Relaxed structures: TaNb3C4

In TaNb3C4, every Nb atom was replaced by V or Zr. Each began in the structure of TaNb3C4, and the atoms and the lattice relaxed within its symmetry.

TaV3C4 (P-6m2), held on the lattice of TaNb3C4, relaxed in PBE (GPAW):
{"group": "P-6m2", "cell": {"a": 3.703, "c": 8.87}, "sites": [["C", "1c", "1/3", "2/3", 0], ["C", "1d", "1/3", "2/3", 0.5], ["C", "2g", 0, 0, 0.2419], ["Ta", "1b", 0, 0, 0.5], ["V", "1a", 0, 0, 0], ["V", "2h", "1/3", "2/3", 0.2338]]}
